Orthorhombic Hf3Ni2Si3 from first principles

The starting structure is Materials Project mp-9605.

VASP relaxed the atoms and the lattice in PBE, with PBE PAW potentials (Si, Ni_pv, Hf_pv), a 520 eV cutoff, Gaussian smearing of 0.1 eV and 7×7×2 k-points along the computed cell's own vectors. The spins are collinear and spin–orbit coupling is left out, so no moment has an orbital part. An atom's moment is the part within a sphere round it, so the atoms' moments needn't add up to the cell's.

Computing times, on virtual CPUs of a shared server
Method | k-points | Work | Runs | Total CPU time
PBE (VASP) | 7×7×2 | 1 cell of 16 atoms, relaxed | 6 | 3.7 h
A total includes any relaxation, mostly from another method's geometry, and further runs for band edges, spin states, other properties or references, whose cells and meshes can differ.

The PBE formation energy is against the pure elements, each relaxed by the same method, and has no fitted corrections. In a test on known compounds, such values lay typically 0.05 eV per atom from measured enthalpies, and over 0.18 in one case of ten. It doesn't show whether the crystal is stable against other compounds.

The crystal is orthorhombic, Cmcm (No. 63), with a = 3.840 Å, b = 9.858 Å, c = 12.915 Å. These and the sites are of the conventional cell, and the computed one has 16 atoms.

Element | Site | Position | Spin moment in PBE (μB)
Si | 4c | 0, 0.1605, 1/4 | 0.00
Si | 8f | 0, 0.1108, 0.5407 | 0.00
Ni | 8f | 0, 0.2807, 0.0881 | 0.00
Hf | 4c | 0, 0.1339, 3/4 | 0.00
Hf | 8f | 0, 0.5727, 0.1182 | 0.00

Net spin moment of the 16-atom cell: PBE gives 0.00 μB
Formation energy: PBE gives −0.876 eV/atom
Volume: PBE gives 15.28 Å³ per atom

In PBE the state given has no atom with a moment of 0.1 μB or more, and no gap or one of under 0.1 eV. Its spins started with sizes of 1.5 μB on Ni. The crystal was first relaxed from a start with parallel spins, and two other patterns of signs were then tried at that geometry. Both ended with much the same moments as the first. An order that wasn't tried may lie lower. The relaxation kept the symmetry of the atoms and their starting spins. Any distortions of under 0.02 Å were then averaged out.

The measured lattice constant a is 3.831 Å (Yarmolyuk et al., 1977), while PBE gives 3.840 Å. The measured lattice constant b is 9.862 Å (Yarmolyuk et al., 1977), while PBE gives 9.858 Å. The measured lattice constant c is 13.003 Å (Yarmolyuk et al., 1977), while PBE gives 12.915 Å.